Relaxed structures: Te

In pure Te, every Te atom was replaced by S or Se. Each began in the structure of Te, and the atoms and the lattice relaxed within its symmetry.

Te (P3221), relaxed in PBE (GPAW):
{"group": "P3_221", "cell": {"a": 4.489, "c": 5.949}, "sites": [["Te", "3a", 0, 0.2695, "1/3"]]}

S (P3221), relaxed in PBE (GPAW) (doubtful):
{"group": "P3_221", "cell": {"a": 5.031, "c": 4.422}, "sites": [["S", "3a", 0, 0.1685, "1/3"]]}

Se (P3221), relaxed in PBE (GPAW) (doubtful):
{"group": "P3_221", "cell": {"a": 4.453, "c": 5.056}, "sites": [["Se", "3a", 0, 0.2228, "1/3"]]}
